Crystal record: Hf3VC3N (R3m)

Hf3VC3N was derived from Ti3MoC3N (R3m; itself made from Ti4C3N by substitution) by replacing Mo by V, then replacing Ti by Hf.

Method
r2SCAN: meta-GGA DFT (our DFT code), gave the structure
HSE06: hybrid DFT (VASP), at the r2SCAN geometry
PBEsol: plane-wave DFT (our DFT code), relaxed for itself

Computing times, on virtual CPUs of a shared AMD EPYC server
Method | k-points | One run
r2SCAN (our DFT code) | 13×13×4 | 2.9 min on 1 CPU
r2SCAN (VASP) | 13×13×4 | not given
PBEsol (our DFT code) | 13×13×4 | 1.9 min on 1 CPU
r2SCAN+D3(BJ) (our DFT code) | 13×13×4 | 2.3 min on 1 CPU
HSE06 (VASP) | 10×10×4 | not given
PBEsol+DMFT (w2dynamics) | 12×12×12 | not given
One run is the wall time to compute the 8-atom cell from scratch, at fixed geometry with those k-points, plus any analysis of its bands, orbitals and charges, which differs between methods. HSE06 (VASP) takes its exact exchange from every second k-point along each axis. DMFT's k-points and times are for primitive cells, which can have fewer atoms, and one run covers its bands and all the iterations of its loop.

The formation energy's elemental references include diamond-cubic C. HSE06 tends to make a metal's bands too wide and its moments too large, so a GGA is often nearer to measurement. The density of states is a broadened average over interpolated bands, and can be 20% or more from the value at the Fermi level itself.

Structure
Trigonal, R3m (No. 160, hexagonal axes), with a = 3.203 Å, c = 30.789 Å
C 3a (0, 0, 0.2461), 3a (0, 0, 0.5052), 3a (0, 0, 0.7499)
N 3a (0, 0, 0.9984)
Hf 3a (0, 0, 0.1299), 3a (0, 0, 0.3763), 3a (0, 0, 0.6193)
V 3a (0, 0, 0.8748)

Properties
Property | Method and value
Formation energy (eV/atom) | r2SCAN gives −1.187, PBEsol gives −1.093
Volume per atom (Å³) | r2SCAN gives 11.40, PBEsol gives 11.16
Bulk modulus (GPa) | PBEsol gives 267
Density of states at E_F (states/eV per atom) | r2SCAN gives 0.20, HSE06 gives 0.12, PBEsol gives 0.23
Shear modulus (GPa) | PBEsol gives 197
Debye temperature from elasticity (K) | PBEsol gives 601

It has no band gap in r2SCAN, and the states at the Fermi level are mainly V d and Hf d. It has none in HSE06 either. SOGGA in the program VASP has no result, as its relaxation didn't settle in 14 steps. The hybrid HSEsol in our DFT code has no result, as its relaxation didn't settle in 14 steps. Dynamical mean-field theory (PBEsol+DMFT in w2dynamics; U = 5.8 eV and J = 0.64 eV on V d; a static U of 6 eV on N p) describes the paramagnet at 600 K. Such results depend on U and J, and some true Mott insulators stay metals. The paramagnet is a Fermi liquid. It has a mass enhancement of 1.2 and no large unscreened d moment.

Stability
At 0 K, PBEsol finds no imaginary vibration at the zone centre.